Relaxed structures: Al5P2As2Sb

Films of Al5P2As2Sb with (010) faces were cut to different thicknesses. Each has the bulk's composition, and bare surfaces. Indices refer to the conventional cell of the ordered crystal (Imm2). On the tetragonal axes of the simpler crystal in which P and As aren't told apart, (010) is of the type {100}. The in-plane lattice was held at the bulk's, and all atoms relaxed.

The (010) surface of Al5P2As2Sb (Imm2), 4.0 Å film, relaxed in r2SCAN (VASP):
20
Lattice="4.028 0 0 0 28.4245 0 0 0 15.015" pbc="T T F"
Sb 2.014 2.792 5.476
As 2.014 7.98 6.337
As 2.014 19.348 6.301
P 2.014 14.384 6.622
Al 0 1.767 6.765
Al 0 13.316 7.146
P 2.014 25.372 7.141
Al 0 7.08 7.329
Al 2.014 10.16 7.287
Al 2.014 4.392 7.548
Al 0 18.604 7.467
Al 2.014 21.293 7.686
Al 0 24.373 7.728
P 0 11.16 7.873
Al 2.014 27.529 7.869
Al 2.014 15.979 8.25
P 0 0.172 8.393
As 0 5.136 8.714
As 0 22.192 8.678
Sb 0 17.005 9.539

The (010) surface of Al5P2As2Sb (Imm2), 4.0 Å film, relaxed in PBEsol (VASP):
20
Lattice="4.029 0 0 0 28.3823 0 0 0 15.015" pbc="T T F"
Sb 2.014 2.675 5.631
As 2.014 19.258 6.167
P 2.014 14.312 6.382
As 2.014 8.011 6.557
P 2.014 25.439 6.933
Al 0 1.748 7.017
Al 0 13.316 7.089
Al 0 18.557 7.384
Al 0 7.086 7.546
Al 2.014 10.223 7.483
Al 2.014 21.277 7.469
Al 0 24.414 7.532
Al 2.014 4.366 7.631
Al 2.014 27.507 7.926
Al 2.014 15.939 7.998
P 0 11.248 8.082
As 0 22.202 8.458
P 0 0.121 8.633
As 0 5.067 8.848
Sb 0 16.866 9.384

The (010) surface of Al5P2As2Sb (Imm2), 4.0 Å film, relaxed in LDA (CP2K):
20
Lattice="3.9945 0 0 0 28.1299 0 0 0 15.015" pbc="T T F"
Sb 1.997 2.831 5.449
As 1.997 7.821 6.344
As 1.997 19.083 6.265
Al 0 1.845 6.741
P 1.997 14.271 6.695
Al 0 13.196 7.211
P 1.997 25.08 7.16
Al 1.997 10.016 7.255
Al 0 6.964 7.387
Al 1.997 4.382 7.513
Al 0 18.447 7.502
Al 1.997 21.029 7.628
Al 0 24.081 7.76
Al 1.997 27.261 7.804
P 0 11.015 7.855
P 0 0.206 8.32
Al 1.997 15.91 8.274
As 0 5.018 8.75
As 0 21.886 8.671
Sb 0 16.896 9.566

The (010) surface of Al5P2As2Sb (Imm2), 6.0 Å film, relaxed in r2SCAN (VASP):
30
Lattice="4.028 0 0 0 28.4245 0 0 0 17.0299" pbc="T T F"
Sb 2.014 2.83 6.076
As 2.014 8.576 6.3
As 2.014 20.097 6.296
P 2.014 13.933 6.411
P 2.014 25.651 6.416
Al 0 18.864 6.836
Al 0 1.44 6.898
Al 0 7.372 6.896
Al 0 12.837 6.923
Al 0 24.546 6.899
Al 2.014 4.055 8.515
As 0 5.528 8.515
Al 2.014 9.742 8.515
P 0 11.094 8.515
Al 2.014 15.072 8.515
Sb 0 16.794 8.515
Al 2.014 21.243 8.515
As 0 22.699 8.515
Al 2.014 26.802 8.515
P 0 28.152 8.515
Al 0 1.44 10.132
Al 0 7.372 10.134
Al 0 12.837 10.107
Al 0 24.546 10.131
Al 0 18.864 10.194
P 2.014 13.933 10.619
P 2.014 25.651 10.614
As 2.014 8.576 10.73
As 2.014 20.097 10.734
Sb 2.014 2.83 10.954

The (010) surface of Al5P2As2Sb (Imm2), 6.0 Å film, relaxed in PBEsol (VASP):
30
Lattice="4.029 0 0 0 28.3823 0 0 0 17.0299" pbc="T T F"
Sb 2.014 2.847 6.06
As 2.014 8.564 6.269
As 2.014 20.122 6.266
P 2.014 13.878 6.364
P 2.014 25.654 6.386
Al 0 1.444 6.93
Al 0 7.374 6.92
Al 0 18.922 6.906
Al 0 24.55 6.927
Al 0 12.799 6.977
Al 2.014 4.028 8.515
As 0 5.5 8.515
Al 2.014 9.663 8.515
P 0 11.015 8.515
Al 2.014 14.842 8.515
Sb 0 16.774 8.515
Al 2.014 21.206 8.515
As 0 22.677 8.515
Al 2.014 26.732 8.515
P 0 28.09 8.515
Al 0 1.444 10.099
Al 0 7.374 10.11
Al 0 12.799 10.053
Al 0 18.922 10.124
Al 0 24.55 10.103
P 2.014 25.654 10.644
P 2.014 13.878 10.666
As 2.014 8.564 10.761
As 2.014 20.122 10.763
Sb 2.014 2.847 10.97

The (010) surface of Al5P2As2Sb (Imm2), 6.0 Å film, relaxed in LDA (CP2K):
30
Lattice="3.9945 0 0 0 28.1299 0 0 0 17.0299" pbc="T T F"
Sb 1.997 2.808 6.106
As 1.997 8.508 6.301
As 1.997 19.894 6.299
P 1.997 13.811 6.412
P 1.997 25.403 6.416
Al 0 1.433 6.917
Al 0 7.303 6.914
Al 0 12.708 6.944
Al 0 18.658 6.858
Al 0 24.291 6.924
Al 1.997 3.998 8.515
As 0 5.462 8.515
Al 1.997 9.619 8.515
P 0 10.965 8.515
Al 1.997 14.908 8.515
Sb 0 16.606 8.515
Al 1.997 20.991 8.515
As 0 22.442 8.515
Al 1.997 26.508 8.515
P 0 27.85 8.515
Al 0 1.433 10.113
Al 0 7.303 10.116
Al 0 12.708 10.086
Al 0 24.291 10.106
Al 0 18.658 10.172
P 1.997 13.811 10.618
P 1.997 25.403 10.614
As 1.997 8.508 10.729
As 1.997 19.894 10.731
Sb 1.997 2.808 10.924

The (010) surface of Al5P2As2Sb (Imm2), 8.1 Å film, relaxed in r2SCAN (VASP):
40
Lattice="4.028 0 0 0 28.4245 0 0 0 19.0449" pbc="T T F"
As 2.014 20.202 6.067
P 2.014 13.82 6.2
Sb 2.014 2.792 6.286
As 2.014 8.508 6.373
P 2.014 25.774 6.537
Al 0 18.991 6.649
Al 0 12.82 6.879
Al 0 24.676 7.043
Al 0 7.395 7.134
Al 0 1.513 7.298
Al 2.014 15.19 8.107
Sb 0 16.876 8.202
Al 2.014 21.313 8.259
Al 2.014 9.843 8.435
P 0 11.17 8.523
As 0 22.731 8.475
Al 2.014 4.172 8.584
Al 2.014 26.873 8.614
As 0 5.609 8.768
P 0 28.189 8.846
P 2.014 13.977 10.198
As 2.014 19.821 10.277
Al 0 12.66 10.431
Al 0 18.385 10.461
P 2.014 25.383 10.522
As 2.014 8.519 10.57
Al 0 24.056 10.61
Sb 2.014 2.664 10.843
Al 0 7.101 10.786
Al 0 0.978 10.937
Al 2.014 15.725 11.747
Al 2.014 21.608 11.911
Al 2.014 10.464 12.002
Al 2.014 27.032 12.166
Al 2.014 4.779 12.396
P 0 11.561 12.508
As 0 22.721 12.672
Sb 0 17.004 12.759
P 0 28.032 12.845
As 0 5.99 12.978

The (010) surface of Al5P2As2Sb (Imm2), 8.1 Å film, relaxed in PBEsol (VASP):
40
Lattice="4.029 0 0 0 28.3823 0 0 0 19.0449" pbc="T T F"
As 2.014 20.169 6.047
P 2.014 13.806 6.177
Sb 2.014 2.786 6.265
As 2.014 8.513 6.357
P 2.014 25.75 6.509
Al 0 18.966 6.698
Al 0 12.817 6.912
Al 0 24.657 7.072
Al 0 7.411 7.174
Al 0 1.542 7.343
Al 2.014 15.149 8.108
Sb 0 16.834 8.233
Al 2.014 21.264 8.25
Al 2.014 9.823 8.437
P 0 11.147 8.543
As 0 22.684 8.481
Al 2.014 4.15 8.563
Al 2.014 26.827 8.6
As 0 5.585 8.779
P 0 28.134 8.851
P 2.014 13.943 10.194
As 2.014 19.777 10.266
Al 0 12.636 10.445
Al 0 18.341 10.482
P 2.014 25.338 10.502
As 2.014 8.493 10.564
Al 0 24.015 10.608
Sb 2.014 2.643 10.812
Al 0 7.072 10.795
Al 0 0.958 10.937
Al 2.014 15.734 11.702
Al 2.014 21.602 11.871
Al 2.014 10.466 11.973
Al 2.014 27.008 12.133
Al 2.014 4.775 12.347
P 0 11.559 12.536
As 0 22.704 12.688
Sb 0 16.977 12.78
P 0 27.997 12.868
As 0 5.977 12.998

The (010) surface of Al5P2As2Sb (Imm2), 8.1 Å film, relaxed in LDA (CP2K):
40
Lattice="3.9945 0 0 0 28.1299 0 0 0 19.0449" pbc="T T F"
As 1.997 19.997 6.081
P 1.997 13.699 6.206
Sb 1.997 2.758 6.315
As 1.997 8.433 6.382
P 1.997 25.532 6.547
Al 0 18.789 6.688
Al 0 12.696 6.907
Al 0 24.429 7.079
Al 0 7.323 7.164
Al 0 1.499 7.318
Al 1.997 15.039 8.115
Sb 0 16.695 8.226
Al 1.997 21.076 8.265
Al 1.997 9.73 8.441
P 0 11.049 8.535
As 0 22.484 8.49
Al 1.997 4.11 8.587
Al 1.997 26.592 8.625
As 0 5.536 8.779
P 0 27.895 8.863
P 1.997 13.83 10.182
As 1.997 19.601 10.266
Al 0 12.527 10.42
Al 0 18.175 10.458
P 1.997 25.114 10.51
As 1.997 8.419 10.555
Al 0 23.795 10.604
Sb 1.997 2.631 10.819
Al 0 7.011 10.78
Al 0 0.975 10.93
Al 1.997 15.564 11.726
Al 1.997 21.388 11.881
Al 1.997 10.365 11.966
Al 1.997 26.761 12.138
Al 1.997 4.724 12.357
P 0 11.467 12.498
Sb 0 16.823 12.729
As 0 22.498 12.663
P 0 27.764 12.839
As 0 5.932 12.964
